Relaxed structures: NbW3S6Se2

One point defect at a time was put into NbW3S6Se2: S vacancy (next to 1 Nb and 2 W); W vacancy (next to 3 S and 3 Se). The perfect cell has 24 atoms. Its lattice was held, and the atoms relaxed.

A neutral S vacancy (next to 1 Nb and 2 W) in NbW3S6Se2 (Imm2), 24-atom cell, relaxed in r2SCAN+D3(BJ):
23
Lattice="-3.2449 0 -5.615 -3.2449 0 5.615 1.6224 12.4405 -2.8075" pbc="T T T"
W -1.622 6.211 -4.713
S -1.597 10.895 -4.702
Se -3.244 4.508 -3.781
S -3.245 7.719 -3.775
W -3.196 0.015 -3.72
Nb -3.245 12.412 -3.63
S -3.286 1.555 -1.873
W -3.245 6.206 -1.907
W 0 6.211 -1.906
S 0 10.936 -1.797
S -4.869 4.703 -0.967
S -1.622 4.703 -0.968
Se -4.865 7.916 -0.975
Se -1.626 7.915 -0.975
Nb -1.622 0.024 -0.909
W -1.624 6.21 0.902
S -1.647 10.895 0.913
S -1.622 1.542 1.043
S -4.867 1.569 0.995
Se -3.246 4.509 1.837
S -3.245 7.723 1.84
W -3.293 0.015 1.895
S -3.203 1.555 3.742

A neutral S vacancy (next to 1 Nb and 2 W) in NbW3S6Se2 (Imm2), 24-atom cell, relaxed in rVV10:
23
Lattice="-3.2917 0 -5.6988 -3.2917 0 5.6988 1.6459 12.5488 -2.8494" pbc="T T T"
W -1.645 6.27 -4.791
S -1.623 10.973 -4.756
Se -3.289 4.529 -3.845
S -3.292 7.799 -3.837
W -3.275 0.015 -3.746
Nb -3.292 12.525 -3.725
S -3.33 1.586 -1.89
W -3.292 6.263 -1.942
W 0 6.268 -1.941
S 0 11.016 -1.822
S -4.939 4.739 -0.987
S -1.645 4.739 -0.989
Se -4.934 8.011 -0.996
Se -1.649 8.009 -0.995
Nb -1.646 0.021 -0.92
W -1.647 6.267 0.909
S -1.669 10.973 0.943
S -4.937 1.538 1.018
S -1.646 1.567 1.056
Se -3.294 4.531 1.856
S -3.291 7.803 1.861
W -3.309 0.015 1.952
S -3.254 1.585 3.809

A neutral W vacancy (next to 3 S and 3 Se) in NbW3S6Se2 (Imm2), 24-atom cell, relaxed in r2SCAN+D3(BJ):
23
Lattice="-3.2449 0 -5.615 -3.2449 0 5.615 1.6224 12.4405 -2.8075" pbc="T T T"
W -1.623 12.433 -6.52
S -1.617 10.849 -4.705
W -1.622 6.305 -4.648
S -3.324 7.589 -3.875
Nb -3.243 12.413 -3.775
Nb -0.002 12.43 -3.764
Se -2.936 4.398 -3.58
S -3.247 1.558 -1.888
W -3.14 6.239 -1.878
W -0.105 6.239 -1.879
S -3.252 10.901 -1.839
S 0.007 10.908 -1.839
Se -1.622 8.13 -1.251
S -4.867 4.802 -0.953
Se -4.867 7.917 -1.012
W -1.623 12.428 -0.912
S -1.623 4.988 -0.628
S -1.628 10.856 0.908
S -4.868 1.502 0.952
S -1.622 1.528 0.972
S -3.163 7.587 1.739
Se -3.556 4.396 2.036
S -3.243 1.552 3.723

A neutral W vacancy (next to 3 S and 3 Se) in NbW3S6Se2 (Imm2), 24-atom cell, relaxed in rVV10:
23
Lattice="-3.2917 0 -5.6988 -3.2917 0 5.6988 1.6459 12.5488 -2.8494" pbc="T T T"
W -1.646 12.546 -6.622
S -1.64 10.938 -4.779
W -1.646 6.353 -4.705
S -3.367 7.67 -3.918
Nb -3.291 12.523 -3.835
Nb -0.002 12.542 -3.825
Se -3.036 4.427 -3.643
S -3.295 1.582 -1.918
W -3.191 6.28 -1.906
W -0.099 6.278 -1.906
S -3.299 10.99 -1.872
S 0.007 10.997 -1.873
Se -1.644 8.215 -1.269
Se -4.937 7.997 -1.015
S -4.937 4.824 -0.948
W -1.646 12.54 -0.929
S -1.645 5.013 -0.641
S -1.652 10.943 0.918
S -4.938 1.528 0.959
S -1.646 1.554 0.98
S -3.214 7.666 1.78
Se -3.549 4.426 2.057
S -3.289 1.577 3.776
